Relaxed structures: CaSn2Se3

In CaSn2Se3, every Ca atom was replaced by Mg, Zn or Cd. Each began in the structure of CaSn2Se3, and the atoms and the lattice relaxed within its symmetry.

CaSn2Se3 (Immm), relaxed in PBEsol (VASP):
{"group": "Immm", "cell": {"a": 4.203, "b": 5.936, "c": 12.673}, "sites": [["Ca", "2a", 0, 0, 0], ["Se", "2d", 0, 0.5, 0], ["Se", "4j", 0, 0.5, 0.3365], ["Sn", "4i", 0, 0, 0.3342]]}

CaSn2Se3 (Immm), relaxed in SOGGA (VASP):
{"group": "Immm", "cell": {"a": 4.181, "b": 5.907, "c": 12.621}, "sites": [["Ca", "2a", 0, 0, 0], ["Se", "2d", 0, 0.5, 0], ["Se", "4j", 0, 0.5, 0.336], ["Sn", "4i", 0, 0, 0.3343]]}

CaSn2Se3 (Immm), relaxed in SCAN (VASP):
{"group": "Immm", "cell": {"a": 4.255, "b": 5.99, "c": 12.799}, "sites": [["Ca", "2a", 0, 0, 0], ["Se", "2d", 0, 0.5, 0], ["Se", "4j", 0, 0.5, 0.3371], ["Sn", "4i", 0, 0, 0.3347]]}

MgSn2Se3 (Immm), relaxed in PBEsol (VASP):
{"group": "Immm", "cell": {"a": 4.085, "b": 5.871, "c": 12.342}, "sites": [["Mg", "2a", 0, 0, 0], ["Se", "2d", 0, 0.5, 0], ["Se", "4j", 0, 0.5, 0.3501], ["Sn", "4i", 0, 0, 0.3333]]}

MgSn2Se3 (Immm), relaxed in SOGGA (VASP):
{"group": "Immm", "cell": {"a": 4.068, "b": 5.839, "c": 12.275}, "sites": [["Mg", "2a", 0, 0, 0], ["Se", "2d", 0, 0.5, 0], ["Se", "4j", 0, 0.5, 0.3496], ["Sn", "4i", 0, 0, 0.3331]]}

ZnSn2Se3 (Immm), unstable to distortion according to a learned potential, relaxed in PBEsol (VASP):
{"group": "Immm", "cell": {"a": 3.992, "b": 5.856, "c": 12.166}, "sites": [["Se", "2d", 0, 0.5, 0], ["Se", "4j", 0, 0.5, 0.3567], ["Sn", "4i", 0, 0, 0.3317], ["Zn", "2a", 0, 0, 0]]}

ZnSn2Se3 (Immm), unstable to distortion according to a learned potential, relaxed in SOGGA (VASP):
{"group": "Immm", "cell": {"a": 3.971, "b": 5.814, "c": 12.098}, "sites": [["Se", "2d", 0, 0.5, 0], ["Se", "4j", 0, 0.5, 0.3568], ["Sn", "4i", 0, 0, 0.3311], ["Zn", "2a", 0, 0, 0]]}

CdSn2Se3 (Immm), relaxed in PBEsol (VASP):
{"group": "Immm", "cell": {"a": 4.146, "b": 5.91, "c": 12.294}, "sites": [["Cd", "2a", 0, 0, 0], ["Se", "2d", 0, 0.5, 0], ["Se", "4j", 0, 0.5, 0.3441], ["Sn", "4i", 0, 0, 0.334]]}

CdSn2Se3 (Immm), relaxed in SOGGA (VASP):
{"group": "Immm", "cell": {"a": 4.128, "b": 5.872, "c": 12.215}, "sites": [["Cd", "2a", 0, 0, 0], ["Se", "2d", 0, 0.5, 0], ["Se", "4j", 0, 0.5, 0.3437], ["Sn", "4i", 0, 0, 0.3338]]}

CdSn2Se3 (Immm), relaxed in SCAN (VASP):
{"group": "Immm", "cell": {"a": 4.168, "b": 5.977, "c": 12.455}, "sites": [["Cd", "2a", 0, 0, 0], ["Se", "2d", 0, 0.5, 0], ["Se", "4j", 0, 0.5, 0.3457], ["Sn", "4i", 0, 0, 0.3347]]}
